Computed properties of TaMoTe4 (Pm)

This crystal was built from TaMoS4 (Pm; itself made from MoS2 by substitution) by replacing S by Te.

Method
VASP relaxed the cell in rev-vdW-DF2, with PBE PAW potentials (Mo_sv, Te, Ta_pv), a 520 eV cutoff, Gaussian smearing of 0.1 eV. That geometry also served for r2SCAN (GPAW).

Computing times, on virtual CPUs of a shared server
Method | k-points | One run
rev-vdW-DF2 (VASP) | 7×11×6 | not given
r2SCAN (GPAW) | 7×11×6 | 4.6 min on 8 CPUs
One run is the wall time to compute the 6-atom cell from scratch, at fixed geometry with those k-points, plus any analysis of its bands, orbitals and charges, which differs between methods.

The density of states is a broadened average over interpolated bands, and can be 20% or more from the value at the Fermi level itself.

Properties
Method | Formation energy (eV/atom) | Volume per atom (Å³) | Density of states at E_F (states/eV per atom)
rev-vdW-DF2 | −0.281 | 25.78 | 0.59
r2SCAN | n/a | n/a | 0.52

It has no band gap in rev-vdW-DF2, and the states at the Fermi level are mainly Mo d, Ta d and Te p.

Stability
At 0 K, local-orbital vdW-DF-cx in the program SIESTA finds no imaginary vibration at the zone centre.

Structure
data_TaMoTe4
_symmetry_space_group_name_H-M 'Pm'
_symmetry_Int_Tables_number 6
_cell_length_a 6.268
_cell_length_b 3.625
_cell_length_c 7.129
_cell_angle_alpha 90
_cell_angle_beta 107.28
_cell_angle_gamma 90
loop_
_atom_site_label
_atom_site_fract_x
_atom_site_fract_y
_atom_site_fract_z
Te1 0.5764 0 0.7269
Te2 0.7623 0 0.2739
Te3 0.0771 0.5 0.7425
Te4 0.2509 0.5 0.2587
Mo1 0.9897 0 0.0004
Ta1 0.5116 0.5 0.0015